CoGeVO4 (Pnma)

The starting structure is that of V2SiO4 (Pnma), with the V on one of its sites replaced by Co, and Si replaced by Ge.

Method
VASP relaxed the atoms and the lattice in PBE+U, with PBE PAW potentials (O, V_pv, Co, Ge_d), a 520 eV cutoff, Gaussian smearing of 0.05 eV, U = 3.25 eV on V d, U = 3.32 eV on Co d and 2×4×5 k-points along the computed cell's own vectors. r2SCAN was run once at that geometry, with no U, from the same starting spins. The spins are collinear and spin–orbit coupling is left out, so no moment has an orbital part. An atom's moment is the part within a sphere round it, so the atoms' moments needn't add up to the cell's. In a test, such moments on V to Ni lay typically 0.2 to 0.4 μB from measured ordered moments. In a test, a search of spin orders like the one below ended with antiparallel spins for three in four known antiferromagnets, and with parallel ones for seven in eight ferromagnets.

Computing times, on virtual CPUs of a shared Intel Xeon server
Method | k-points | Work | Runs | Total CPU time
PBE+U (VASP) | 2×4×5 | 1 cell of 28 atoms, relaxed | 19 | 45 h
r2SCAN (VASP) | 2×4×5 | 1 cell of 28 atoms, fixed geometry | 1 | 2.6 h
A total includes any relaxation, mostly from another method's geometry, and further runs for band edges, spin states, other properties or references, whose cells and meshes can differ.

The PBE+U formation energy is against the pure elements, each relaxed by the same method but with no U on V or Co. It includes the fitted corrections of Wang et al. (2021) that the Materials Project uses: −0.687 eV for each O, −1.700 eV for each V and −1.638 eV for each Co. In a test on known compounds, such values lay typically 0.05 eV per atom from measured enthalpies, and over 0.18 in one case of ten. It doesn't show whether the crystal is stable against other compounds.

Structure
The crystal is orthorhombic (Pnma). Its 28-atom cell in POSCAR format:
CoGeVO4
1.0
10.7402 0 0
0 6.16 0
0 0 5.0111
O V Co Ge
16 4 4 4
Direct
0.9411 0.25 0.2709
0.4411 0.25 0.2291
0.5589 0.75 0.7709
0.0589 0.75 0.7291
0.9103 0.75 0.2117
0.4103 0.75 0.2883
0.5897 0.25 0.7117
0.0897 0.25 0.7883
0.1608 0.4771 0.2679
0.1608 0.0229 0.2679
0.6608 0.4771 0.2321
0.6608 0.0229 0.2321
0.3392 0.5229 0.7679
0.3392 0.9771 0.7679
0.8392 0.5229 0.7321
0.8392 0.9771 0.7321
0.2293 0.75 0.5007
0.7293 0.75 0.9993
0.2707 0.25 0.0007
0.7707 0.25 0.4993
0.5 0 0.5
0 0 0
0.5 0.5 0.5
0 0.5 0
0.0907 0.25 0.435
0.5907 0.25 0.065
0.4093 0.75 0.935
0.9093 0.75 0.565

Spin moments in μB, in the same order of atoms:
PBE+U: −0.07 0.07 0.07 −0.07 −0.05 0.05 0.05 −0.05 −0.04 −0.04 0.04 0.04 0.04 0.04 −0.04 −0.04 2.70 −2.70 −2.70 2.70 2.71 −2.71 2.71 −2.71 0.00 0.00 0.00 0.00
r2SCAN: −0.08 0.08 0.08 −0.08 −0.07 0.07 0.07 −0.07 −0.04 −0.04 0.04 0.04 0.04 0.04 −0.04 −0.04 2.58 −2.58 −2.58 2.58 2.64 −2.64 2.64 −2.64 0.01 −0.01 −0.01 0.01

Results
Property | Method and value
Net spin moment of the 28-atom cell | PBE+U gives 0.00 μB, r2SCAN gives 0.00 μB
Formation energy | PBE+U gives −1.921 eV/atom
Volume | PBE+U gives 11.84 Å³ per atom

In PBE+U the state given has antiparallel spins that cancel, and a gap at the computed k-points. Its spins started with sizes of 3 μB on V and 4 μB on Co. The crystal was first relaxed from a start with parallel spins, and two other patterns of signs were then tried at that geometry. The lower lay 22 meV per atom of Co or V below the first state, so it was relaxed in its turn and is the one given. The first had parallel spins, with a net moment of 24.00 μB for this cell. An order that wasn't tried may lie lower. The same was done from low starting moments on Co, which ended 105 meV per atom higher, with up to 0.9 μB on Co. The relaxation kept the symmetry of the atoms and their starting spins. Any distortions of under 0.02 Å were then averaged out.